Crystal record: Sn2Pb2SSeTe2 (R-3m)

This crystal was modelled from Pb4SSeTe2 (R-3m; itself made from Pb2STe by substitution) by making a 4 + 4 superlattice of Pb and Sn (0001) planes.

We optimised the atoms and lattice with plane-wave r2SCAN in VASP, keeping the symmetry. We then ran the hybrid HSE06 (VASP) on the result. For comparison we relaxed it with PBEsol (VASP).

Computing times, on virtual CPUs of a shared AMD EPYC server
Method | k-points | One run
r2SCAN (VASP) | 7×7×7 | 8 min on 16 CPUs
PBEsol (VASP) | 7×7×7 | 3.8 min on 16 CPUs
HSE06 (VASP) | 4×4×4 | 1.8 h on 16 CPUs
One run is the wall time to compute the 16-atom cell from scratch, at fixed geometry with those k-points, plus any analysis of its bands, orbitals and charges, which differs between methods.

Spin-orbit coupling is left out of the properties listed below, though the crystal holds Pb and Te. The formation energy's elemental references include the S8 molecule. A review of the runs doubts the band gap from PBEsol (VASP), as the k-points may have missed a band edge, or a crossing of bands.

data_Sn2Pb2SSeTe2
_symmetry_space_group_name_H-M 'R-3m'
_symmetry_Int_Tables_number 166
_cell_length_a 4.404
_cell_length_b 4.404
_cell_length_c 86.053
_cell_angle_alpha 90
_cell_angle_beta 90
_cell_angle_gamma 120
loop_
_atom_site_label
_atom_site_fract_x
_atom_site_fract_y
_atom_site_fract_z
S1 0 0 0.5
S2 0 0 0
Se1 0 0 0.2476
Te1 0 0 0.127
Te2 0 0 0.3754
Sn1 0 0 0.4382
Pb1 0 0 0.0651
Sn2 0 0 0.1843
Pb2 0 0 0.3145

At 0 K, the machine-learned potential PET-MAD-S 1.6 finds it unstable, with imaginary vibration at the zone centre (down to 45i cm⁻¹).

Property | r2SCAN | HSE06 | PBEsol
Band gap (eV) | 0.30 | 0.42 | 0.05
Formation energy (eV/atom) | −0.446 | n/a | −0.402
Volume per atom (Å³) | 30.11 | n/a | 28.95
Harmonic-mean electron mass (m_e) | 0.123 | n/a | n/a

In r2SCAN the gap is direct in this ordered cell; the conduction edge is mainly Sn p and Pb p.